Relaxed structures: Mg5Cd3S8

A uniaxial stress strained Mg5Cd3S8 along [100]. Positive strain is tensile. The atoms and the rest of the lattice relaxed, so that the only stress is the imposed one.

Mg5Cd3S8 (P222), -1% uniaxial strain along [100], relaxed in PBEsol (VASP):
{"group": "P222", "cell": {"a": 5.638, "b": 5.749, "c": 11.497}, "sites": [["Cd", "1e", 0.5, 0.5, 0], ["Cd", "2r", 0.5, 0, 0.2529], ["Mg", "1a", 0, 0, 0], ["Mg", "1d", 0, 0, 0.5], ["Mg", "1h", 0.5, 0.5, 0.5], ["Mg", "2s", 0, 0.5, 0.2523], ["S", "4u", 0.2378, 0.2495, 0.1263], ["S", "4u", 0.2439, 0.2564, 0.6207]]}

Mg5Cd3S8 (P222), -0.5% uniaxial strain along [100], relaxed in PBEsol (VASP):
{"group": "P222", "cell": {"a": 5.666, "b": 5.738, "c": 11.472}, "sites": [["Cd", "1e", 0.5, 0.5, 0], ["Cd", "2r", 0.5, 0, 0.2529], ["Mg", "1a", 0, 0, 0], ["Mg", "1d", 0, 0, 0.5], ["Mg", "1h", 0.5, 0.5, 0.5], ["Mg", "2s", 0, 0.5, 0.2523], ["S", "4u", 0.2379, 0.2495, 0.1263], ["S", "4u", 0.244, 0.2564, 0.6207]]}

Mg5Cd3S8 (P222), +0.5% uniaxial strain along [100], relaxed in PBEsol (VASP):
{"group": "P222", "cell": {"a": 5.714, "b": 5.723, "c": 11.424}, "sites": [["Cd", "1e", 0.5, 0.5, 0], ["Cd", "2s", 0, 0.5, 0.253], ["Mg", "1a", 0, 0, 0], ["Mg", "1d", 0, 0, 0.5], ["Mg", "1h", 0.5, 0.5, 0.5], ["Mg", "2r", 0.5, 0, 0.2523], ["S", "4u", 0.2495, 0.2382, 0.8737], ["S", "4u", 0.2565, 0.2441, 0.3793]]}

Mg5Cd3S8 (P222), +1% uniaxial strain along [100], relaxed in PBEsol (VASP):
{"group": "P222", "cell": {"a": 5.702, "b": 5.751, "c": 11.4}, "sites": [["Cd", "1e", 0.5, 0.5, 0], ["Cd", "2s", 0, 0.5, 0.253], ["Mg", "1a", 0, 0, 0], ["Mg", "1d", 0, 0, 0.5], ["Mg", "1h", 0.5, 0.5, 0.5], ["Mg", "2r", 0.5, 0, 0.2523], ["S", "4u", 0.2495, 0.2384, 0.8737], ["S", "4u", 0.2565, 0.2442, 0.3793]]}

Mg5Cd3S8 (P222), +1% uniaxial strain along [100], other dimensions held, relaxed in PBEsol (VASP):
{"group": "P222", "cell": {"a": 5.726, "b": 5.751, "c": 11.448}, "sites": [["Cd", "1e", 0.5, 0.5, 0], ["Cd", "2s", 0, 0.5, 0.2529], ["Mg", "1a", 0, 0, 0], ["Mg", "1d", 0, 0, 0.5], ["Mg", "1h", 0.5, 0.5, 0.5], ["Mg", "2r", 0.5, 0, 0.2523], ["S", "4u", 0.2495, 0.2384, 0.8737], ["S", "4u", 0.2564, 0.2443, 0.3793]]}
